Lu2MnNiO6 (P21/c)

The starting structure is that of LuNiO3 (P21/c), with the Ni on one of its sites replaced by Mn. With the Lu_3 pseudopotential, Lu's bonds to O and F come out up to about 1% shorter than in all-electron runs with the same functional, and volumes up to 4% smaller.

VASP relaxed the atoms and the lattice in PBE+U, with PBE PAW potentials (O, Mn_pv, Ni_pv, Lu_3), a 520 eV cutoff, Gaussian smearing of 0.05 eV, U = 3.9 eV on Mn d, U = 6.2 eV on Ni d and 6×4×3 k-points along the computed cell's own vectors. r2SCAN was run once at that geometry, with no U, from the same starting spins. The spins are collinear and spin–orbit coupling is left out, so no moment has an orbital part. An atom's moment is the part within a sphere round it, so the atoms' moments needn't add up to the cell's. In a test, such moments on V to Ni lay typically 0.2 to 0.4 μB from measured ordered moments. In a test, a search of spin orders like the one below ended with antiparallel spins for three in four known antiferromagnets, and with parallel ones for seven in eight ferromagnets.

Computing times, on virtual CPUs of a shared Intel Xeon server
Method | k-points | Work | Runs | Total CPU time
PBE+U (VASP) | 6×4×3 | 1 cell of 20 atoms, relaxed | 8 | 5 h
r2SCAN (VASP) | 6×4×3 | 1 cell of 20 atoms, fixed geometry | 1 | 69 min
A total includes any relaxation, mostly from another method's geometry, and further runs for band edges, spin states, other properties or references, whose cells and meshes can differ.

The PBE+U formation energy is against the pure elements, each relaxed by the same method but with no U on Mn or Ni. It includes the fitted corrections of Wang et al. (2021) that the Materials Project uses: −0.687 eV for each O, −1.668 eV for each Mn and −2.541 eV for each Ni. In a test on known compounds, such values lay typically 0.05 eV per atom from measured enthalpies, and over 0.18 in one case of ten. It doesn't show whether the crystal is stable against other compounds.

The crystal is monoclinic, P21/c (No. 14), with a = 5.174 Å, b = 5.530 Å, c = 9.055 Å, β = 124.2°. These and the sites are of the conventional cell, and the computed one has 20 atoms.

Element | Site | Position | Spin moment in PBE+U (μB) | Spin moment in r2SCAN (μB)
O | 4e | 0.3816, 0.4532, 0.2585 | 0.00 | 0.05
O | 4e | 0.7441, 0.2959, 0.0656 | 0.00 | 0.05
O | 4e | 0.1396, 0.3156, 0.4420 | 0.00 | 0.05
Mn | 2b | 1/2, 0, 0 | 3.15 | 2.97
Ni | 2c | 0, 0, 1/2 | 1.75 | 1.61
Lu | 4e | 0.2249, 0.0752, 0.2478 | 0.01 | 0.01

Property | Method and value
Net spin moment of the 20-atom cell | PBE+U gives 10.00 μB, r2SCAN gives 10.00 μB
Formation energy | PBE+U gives −2.897 eV/atom
Volume | PBE+U gives 10.72 Å³ per atom

In PBE+U the state given has parallel spins, and a gap at the computed k-points. Its spins started with sizes of 5 μB on Mn and 3 μB on Ni. The crystal was first relaxed from a start with parallel spins, and two other patterns of signs were then tried at that geometry. The first state is the one given. The nearest other had antiparallel spins that cancel, and lay 12 meV per atom of Mn or Ni above it. An order that wasn't tried may lie lower. The relaxation kept the symmetry of the atoms and their starting spins. Any distortions of under 0.02 Å were then averaged out.

The measured saturation moment per atom is 0.52 μB at 2 K (Chanda et al., 2016; it includes the orbital moment), while PBE+U gives 0.50 μB.